Relaxed structures: Hf3S2Se3Te

Sheets with different numbers of layers were taken from layered Hf3S2Se3Te, stacked as in the bulk. Each sheet stands free in vacuum, and its atoms and in-plane lattice relaxed.

Hf3S2Se3Te (Cm), relaxed in rVV10 (our DFT code):
{"group": "Cm", "cell": {"a": 14.07, "b": 3.79, "c": 9.17, "beta": 106.65}, "sites": [["Hf", "2a", 0.0069, 0, 0.9892], ["Hf", "2a", 0.1715, 0.5, 0.3301], ["Hf", "2a", 0.3369, 0, 0.6667], ["S", "2a", 0.0247, 0.5, 0.8129], ["S", "2a", 0.1885, 0, 0.1473], ["Se", "2a", 0.1407, 0, 0.5251], ["Se", "2a", 0.3051, 0.5, 0.8555], ["Se", "2a", 0.3674, 0.5, 0.4736], ["Te", "2a", 0.4582, 0, 0.1996]]}

A sheet of Hf3S2Se3Te (Cm), 1 layer, relaxed in HSE06+D3 (VASP):
9
Lattice="9.8698 -0.0013 0 -0.708 3.6721 0 0 0 16.4232" pbc="T T F"
Se 4.927 2.854 6.468
S 2.081 0.401 6.74
S 8.503 1.64 6.722
Hf 6.36 1.226 8.031
Hf 2.827 2.449 8.05
Hf 9.137 3.666 8.08
Se 4.266 0.822 9.607
Se 6.991 3.252 9.62
Te 0.716 2.042 9.964

A sheet of Hf3S2Se3Te (Cm), 1 layer, relaxed in rVV10 (our DFT code):
9
Lattice="10.0068 -0.0017 0 -0.718 3.7238 0 0 0 16.4232" pbc="T T F"
Se 4.995 2.894 6.437
S 2.11 0.407 6.722
S 8.622 1.662 6.705
Hf 6.448 1.243 8.03
Hf 2.867 2.484 8.04
Hf 9.264 3.717 8.069
Se 4.324 0.834 9.635
Se 7.089 3.298 9.649
Te 0.727 2.071 9.995

A sheet of Hf3S2Se3Te (Cm), 1 layer, relaxed in r2SCAN+D3(BJ) (our DFT code):
9
Lattice="9.9144 -0.0014 0 -0.7112 3.6887 0 0 0 16.4232" pbc="T T F"
Se 4.949 2.867 6.468
S 2.09 0.403 6.741
S 8.543 1.647 6.722
Hf 6.389 1.232 8.029
Hf 2.841 2.461 8.049
Hf 9.178 3.682 8.079
Se 4.286 0.826 9.606
Se 7.021 3.267 9.619
Te 0.72 2.052 9.969

A sheet of Hf3S2Se3Te (Cm), 2 layers, relaxed in HSE06+D3 (VASP):
18
Lattice="9.8643 -0.0004 0 -0.7073 3.6683 0 0 0 22.7112" pbc="T T F"
Se 4.894 2.846 6.378
S 2.053 0.396 6.631
S 8.448 1.629 6.606
Hf 6.321 1.219 7.947
Hf 2.792 2.441 7.95
Hf 9.096 3.656 7.955
Se 4.225 0.815 9.516
Se 6.965 3.245 9.526
Te 0.669 2.031 9.835
Se 2.267 0.437 12.88
S 8.578 1.654 13.126
S 5.119 2.889 13.101
Hf 0.161 0.031 14.448
Hf 2.989 2.479 14.437
Hf 6.468 1.247 14.453
Se 4.337 0.836 16.018
Se 0.89 2.074 16.005
Te 7.202 3.291 16.346

A sheet of Hf3S2Se3Te (Cm), 2 layers, relaxed in rVV10 (our DFT code):
18
Lattice="10.0069 -0.001 0 -0.7177 3.7224 0 0 0 22.7112" pbc="T T F"
Se 4.999 2.894 6.445
S 2.119 0.409 6.691
S 8.582 1.655 6.661
Hf 2.864 2.483 8.028
Hf 9.255 3.715 8.001
Hf 6.44 1.242 8.051
Se 4.309 0.831 9.645
Se 7.105 3.3 9.654
Te 0.694 2.064 9.922
Se 2.279 0.44 12.785
S 8.678 1.673 13.014
S 5.157 2.925 12.981
Hf 6.533 1.26 14.335
Hf 0.131 0.025 14.364
Hf 3.006 2.51 14.369
Se 4.386 0.846 15.971
Se 0.87 2.098 15.958
Te 7.27 3.332 16.28

A sheet of Hf3S2Se3Te (Cm), 2 layers, relaxed in r2SCAN+D3(BJ) (our DFT code):
18
Lattice="9.9087 -0.0006 0 -0.7105 3.6852 0 0 0 22.7112" pbc="T T F"
Se 4.944 2.864 6.452
S 2.092 0.403 6.695
S 8.502 1.639 6.665
Hf 6.374 1.229 8.023
Hf 2.831 2.457 8.017
Hf 9.16 3.677 8.005
Se 4.268 0.823 9.591
Se 7.027 3.266 9.599
Te 0.69 2.044 9.887
Se 2.257 0.435 12.826
S 5.113 2.897 13.027
S 8.593 1.657 13.056
Hf 0.136 0.026 14.384
Hf 6.471 1.248 14.375
Hf 2.979 2.486 14.379
Se 0.868 2.079 15.943
Se 4.338 0.836 15.956
Te 7.206 3.301 16.276
